Relaxed structures: Hf2ZrTiTe8

One point defect at a time was put into a sheet of Hf2ZrTiTe8: Te vacancy (next to 2 Hf and 1 Ti); Hf vacancy. The perfect cell has 36 atoms. Its lattice was held, and the atoms relaxed.

A sheet of Hf2ZrTiTe8, relaxed in r2SCAN:
36
Lattice="13.7103 0 0 0 11.8935 0 0 0 16.6163" pbc="T T F"
Te 5.668 0 6.546
Te 9.174 1.982 6.536
Te 5.668 3.964 6.546
Te 9.174 5.947 6.536
Te 5.668 7.929 6.546
Te 9.174 9.911 6.536
Te 12.648 0 6.623
Te 2.216 1.982 6.596
Te 12.648 3.964 6.623
Te 2.216 5.947 6.596
Te 12.648 7.929 6.623
Te 2.216 9.911 6.596
Hf 3.384 0 8.325
Hf 10.326 0 8.291
Ti 0 1.982 8.308
Zr 6.855 1.982 8.308
Hf 3.384 3.964 8.325
Hf 10.326 3.964 8.291
Ti 0 5.947 8.308
Zr 6.855 5.947 8.308
Hf 3.384 7.929 8.325
Hf 10.326 7.929 8.291
Ti 0 9.911 8.308
Zr 6.855 9.911 8.308
Te 1.062 0 9.993
Te 11.494 1.982 10.02
Te 1.062 3.964 9.993
Te 11.494 5.947 10.02
Te 1.062 7.929 9.993
Te 11.494 9.911 10.02
Te 8.043 0 10.071
Te 4.536 1.982 10.08
Te 8.043 3.964 10.071
Te 4.536 5.947 10.08
Te 8.043 7.929 10.071
Te 4.536 9.911 10.08

A sheet of Hf2ZrTiTe8, relaxed in PBEsol:
36
Lattice="13.3154 0 0 0 11.4771 0 0 0 16.6163" pbc="T T F"
Te 5.502 0 6.495
Te 2.13 1.913 6.541
Te 8.91 1.913 6.503
Te 5.502 3.826 6.495
Te 2.13 5.739 6.541
Te 8.91 5.739 6.503
Te 5.502 7.651 6.495
Te 2.13 9.564 6.541
Te 8.91 9.564 6.503
Te 12.279 0 6.588
Te 12.279 3.826 6.588
Te 12.279 7.651 6.588
Hf 3.294 0 8.307
Hf 10.022 0 8.309
Ti 0 1.913 8.308
Zr 6.658 1.913 8.308
Hf 3.294 3.826 8.307
Hf 10.022 3.826 8.309
Ti 0 5.739 8.308
Zr 6.658 5.739 8.308
Hf 3.294 7.651 8.307
Hf 10.022 7.651 8.309
Ti 0 9.564 8.308
Zr 6.658 9.564 8.308
Te 1.036 0 10.028
Te 1.036 3.826 10.028
Te 1.036 7.651 10.028
Te 7.813 0 10.121
Te 4.406 1.913 10.114
Te 11.185 1.913 10.076
Te 7.813 3.826 10.121
Te 4.406 5.739 10.114
Te 11.185 5.739 10.076
Te 7.813 7.651 10.121
Te 4.406 9.564 10.114
Te 11.185 9.564 10.076

A neutral Te vacancy (next to 2 Hf and 1 Ti) in a sheet of Hf2ZrTiTe8, 36-atom cell, relaxed in r2SCAN:
35
Lattice="13.7103 0 0 0 11.8935 0 0 0 16.6163" pbc="T T F"
Te 9.208 5.944 6.446
Te 9.208 9.914 6.446
Te 9.134 1.982 6.505
Te 5.685 7.929 6.484
Te 5.569 0.009 6.563
Te 5.569 3.955 6.563
Te 2.251 5.879 6.619
Te 12.678 7.929 6.584
Te 2.251 9.979 6.619
Te 12.681 0.072 6.665
Te 12.681 3.892 6.665
Hf 10.249 4.003 8.244
Zr 6.935 5.998 8.22
Zr 6.935 9.86 8.22
Hf 10.249 11.855 8.244
Zr 6.851 1.982 8.29
Ti 13.702 5.949 8.324
Hf 3.352 7.929 8.263
Hf 10.395 7.929 8.25
Ti 13.702 9.909 8.324
Ti 13.323 1.982 8.512
Hf 3.561 4.213 8.532
Hf 3.561 11.645 8.532
Te 1.085 0.074 9.895
Te 1.085 3.89 9.895
Te 4.498 1.982 10.047
Te 8.038 3.98 10.046
Te 11.474 5.953 10.008
Te 1.085 7.929 9.997
Te 8.05 7.929 10.029
Te 11.474 9.905 10.008
Te 8.038 11.878 10.046
Te 11.294 1.982 10.128
Te 4.646 6.074 10.168
Te 4.646 9.784 10.168

A neutral Te vacancy (next to 2 Hf and 1 Ti) in a sheet of Hf2ZrTiTe8, 36-atom cell, relaxed in PBEsol:
35
Lattice="13.3154 0 0 0 11.4771 0 0 0 16.6163" pbc="T T F"
Te 8.937 5.733 6.41
Te 5.532 7.651 6.43
Te 8.937 9.57 6.41
Te 5.403 0.013 6.522
Te 8.848 1.913 6.474
Te 5.403 3.813 6.522
Te 12.315 0.078 6.619
Te 12.315 3.748 6.619
Te 2.18 5.665 6.563
Te 12.324 7.651 6.554
Te 2.18 9.638 6.563
Zr 6.722 5.795 8.228
Hf 10.106 7.651 8.241
Zr 6.722 9.508 8.228
Zr 6.639 1.913 8.305
Hf 9.941 3.865 8.251
Ti 0.017 5.704 8.311
Hf 3.261 7.651 8.252
Ti 0.017 9.599 8.311
Hf 9.941 11.438 8.251
Ti 12.949 1.913 8.505
Hf 3.448 4.037 8.512
Hf 3.448 11.266 8.512
Te 1.04 0.065 9.97
Te 1.04 3.761 9.97
Te 11.161 5.748 10.043
Te 1.058 7.651 10.014
Te 11.161 9.555 10.043
Te 4.385 1.913 10.122
Te 7.812 3.843 10.096
Te 7.821 7.651 10.071
Te 7.812 11.46 10.096
Te 10.973 1.913 10.158
Te 4.516 5.854 10.186
Te 4.516 9.449 10.186

A neutral Hf vacancy in a sheet of Hf2ZrTiTe8, 36-atom cell, relaxed in r2SCAN:
35
Lattice="13.7103 0 0 0 11.8935 0 0 0 16.6163" pbc="T T F"
Te 9.174 1.983 6.548
Te 9.174 9.91 6.548
Te 5.638 0 6.613
Te 12.638 0 6.588
Te 2.184 2.115 6.621
Te 5.679 3.996 6.555
Te 12.63 4 6.6
Te 2.169 5.947 6.562
Te 9.197 5.947 6.562
Te 5.679 7.898 6.555
Te 12.63 7.893 6.6
Te 2.184 9.779 6.621
Hf 10.315 0 8.29
Zr 6.759 1.936 8.318
Ti 0.065 1.966 8.259
Hf 10.318 3.922 8.319
Hf 3.401 3.992 8.347
Zr 6.902 5.947 8.339
Ti 13.663 5.947 8.306
Hf 3.401 7.902 8.347
Hf 10.318 7.971 8.319
Ti 0.065 9.927 8.259
Zr 6.759 9.957 8.318
Te 1.203 0 9.734
Te 11.531 1.957 10.026
Te 1.034 3.984 9.987
Te 11.487 5.947 10.033
Te 1.034 7.909 9.987
Te 11.531 9.937 10.026
Te 8.045 0 10.085
Te 4.533 2.101 10.081
Te 8.049 3.958 10.096
Te 4.575 5.947 10.148
Te 8.049 7.936 10.096
Te 4.533 9.793 10.081

A neutral Hf vacancy in a sheet of Hf2ZrTiTe8, 36-atom cell, relaxed in PBEsol:
35
Lattice="13.3154 0 0 0 11.4771 0 0 0 16.6163" pbc="T T F"
Te 8.876 1.907 6.523
Te 5.525 3.846 6.523
Te 2.111 5.739 6.505
Te 8.92 5.739 6.535
Te 5.525 7.631 6.523
Te 8.876 9.571 6.523
Te 12.278 0 6.556
Te 2.165 1.967 6.587
Te 12.276 3.837 6.56
Te 12.276 7.64 6.56
Te 2.165 9.51 6.587
Te 5.316 0 6.652
Hf 10.019 0 8.299
Ti 0.085 1.888 8.251
Zr 6.55 1.872 8.344
Hf 10.026 3.78 8.321
Hf 3.296 3.862 8.322
Ti 13.277 5.739 8.271
Hf 3.296 7.615 8.322
Hf 10.026 7.698 8.321
Ti 0.085 9.589 8.251
Zr 6.55 9.605 8.344
Zr 6.7 5.739 8.355
Te 1.279 0 9.767
Te 1.006 3.838 10.004
Te 1.006 7.639 10.004
Te 7.816 0 10.133
Te 11.236 1.882 10.061
Te 4.344 1.965 10.095
Te 7.816 3.81 10.142
Te 11.185 5.739 10.058
Te 7.816 7.667 10.142
Te 4.344 9.512 10.095
Te 11.236 9.595 10.061
Te 4.43 5.739 10.175
